Ba3PtPd4Au4 (P2)

This crystal was derived from Ca3PtPd8 (R-3m) by replacing Ca by Ba, then making a 2 + 2 superlattice of Pd and Au (11-20) planes (on the ordered crystal's own axes).

We optimised the atoms and lattice with plane-wave r2SCAN in our DFT code, keeping the symmetry. For comparison we relaxed it with the hybrid HSE06 (our DFT code) and PBEsol (our DFT code).

Computing times, on virtual CPUs of a shared AMD EPYC server
Method | k-points | One run
r2SCAN (our DFT code) | 5×3×3 | 3 min on 2 CPUs
r2SCAN (VASP) | 5×3×3 | not given
PBEsol (our DFT code) | 5×3×3 | 2.6 min on 2 CPUs
MS1 (VASP) | 5×3×3 | not given
r2SCAN+SOC (our DFT code) | 5×3×3 | 1.9 min on 8 CPUs
HSE06 (our DFT code) | 5×3×3 | 1.8 min on 12 CPUs
One run is the wall time to compute the 24-atom cell from scratch, at fixed geometry with those k-points, plus any analysis of its bands, orbitals and charges, which differs between methods.

HSE06 tends to make a metal's bands too wide and its moments too large, so a GGA is often nearer to measurement. The density of states is a broadened average over interpolated bands, and can be 20% or more from the value at the Fermi level itself.

data_Ba3PtPd4Au4
_symmetry_space_group_name_H-M 'P2'
_symmetry_Int_Tables_number 3
_cell_length_a 9.792
_cell_length_b 5.682
_cell_length_c 9.871
_cell_angle_alpha 90
_cell_angle_beta 109.45
_cell_angle_gamma 90
loop_
_atom_site_label
_atom_site_fract_x
_atom_site_fract_y
_atom_site_fract_z
Ba1 0 0.9862 0
Ba2 0 0.5202 0.5
Ba3 0.4171 0.0035 0.1383
Ba4 0.5701 0.4993 0.3556
Au1 0.005 0.028 0.6726
Pd1 0.0024 0.4785 0.1639
Au2 0.249 0.0054 0.5828
Pd2 0.2462 0.4964 0.0814
Au3 0.7562 0.7453 0.1664
Pd3 0.2479 0.2474 0.3317
Au4 0.2393 0.7415 0.327
Pd4 0.747 0.2526 0.1643
Pt1 0.5 0.0016 0.5
Pt2 0.5 0.4963 0

At 0 K, the machine-learned potential PET-OMat-S finds no imaginary vibration in a supercell of 48 atoms.

Formation energy (eV/atom): r2SCAN gives −0.638, HSE06 gives −0.662, PBEsol gives −0.575
Volume per atom (Å³): r2SCAN gives 21.58, HSE06 gives 21.67, PBEsol gives 20.77
Density of states within 0.4 eV of E_F (states/eV per atom): r2SCAN gives 0.29, HSE06 gives 0.24, PBEsol gives 0.32

It has no band gap in r2SCAN. It has none in HSE06 either.